Relaxed structures: TiTaC2

In TiTaC2, every C atom was replaced by B or Ge. Each began in the structure of TiTaC2, and the atoms and the lattice relaxed within its symmetry.

TiTaC2 (R-3m), relaxed in PBE (GPAW):
{"group": "R-3m", "cell": {"a": 3.124, "c": 15.249}, "sites": [["C", "6c", 0, 0, 0.2513], ["Ta", "3b", 0, 0, 0.5], ["Ti", "3a", 0, 0, 0]]}

TiTaB2 (R-3m), relaxed in PBEsol (VASP):
{"group": "R-3m", "cell": {"a": 3.204, "c": 15.624}, "sites": [["B", "6c", 0, 0, 0.2515], ["Ta", "3b", 0, 0, 0.5], ["Ti", "3a", 0, 0, 0]]}

TiTaB2 (R-3m), held on the lattice of TiTaC2, relaxed in PBE (GPAW):
{"group": "R-3m", "cell": {"a": 3.124, "c": 15.249}, "sites": [["B", "6c", 0, 0, 0.2525], ["Ta", "3b", 0, 0, 0.5], ["Ti", "3a", 0, 0, 0]]}

TiTaB2 (R-3m), held on the lattice of TiTaC2, relaxed in PBEsol (VASP):
{"group": "R-3m", "cell": {"a": 3.097, "c": 15.113}, "sites": [["B", "6c", 0, 0, 0.2528], ["Ta", "3b", 0, 0, 0.5], ["Ti", "3a", 0, 0, 0]]}
